RuCoPd2Si8 (P4mm)

RuCoPd2Si8 was derived from RuCoNi2Si8 (P4mm; itself made from CoSi2 by substitution) by replacing Ni by Pd.

Method
Structure relaxed by PBEsol in the program VASP. Relaxed separately: the machine-learned potential MACE-MPA-0.

Computing times, on virtual CPUs of a shared server
Method | k-points | One run
PBEsol (VASP) | 8×8×3 | 3.5 min on 1 CPU
MACE-MPA-0 | n/a | under 1 s on 1 CPU
One run is the wall time to compute the 12-atom cell from scratch, at fixed geometry with those k-points, plus any analysis of its bands, orbitals and charges, which differs between methods.

A machine-learned potential finds that this structure, once disturbed, distorts and gains at least 15 meV per atom. The density of states is a broadened average over interpolated bands, and can be 20% or more from the value at the Fermi level itself. The properties listed below are for a state with no moment on Co.

Structure
The crystal is tetragonal (P4mm). Its primitive cell in fractional coordinates:
a, b, c = 3.848, 3.848, 11.856 Å; α, β, γ = 90°, 90°, 90°
Si 0.5 0 0.3627
Si 0.5 0 0.1134
Si 0 0.5 0.629
Si 0 0.5 0.3627
Si 0.5 0 0.8945
Si 0.5 0 0.629
Si 0 0.5 0.1134
Si 0 0.5 0.8945
Co 0 0 0.9988
Pd 0 0 0.4987
Pd 0.5 0.5 0.7614
Ru 0.5 0.5 0.2417

Properties
Method | Formation energy (eV/atom) | Volume per atom (Å³) | Density of states within 0.4 eV of E_F (states/eV per atom)
PBEsol | −0.395 | 14.63 | 0.30
MACE-MPA-0 | −0.284 | 15.14 | n/a

It has no band gap in PBEsol.

Stability
At 0 K, MACE-MPA-0 finds it unstable, with imaginary vibration at the zone centre (down to 28i cm⁻¹).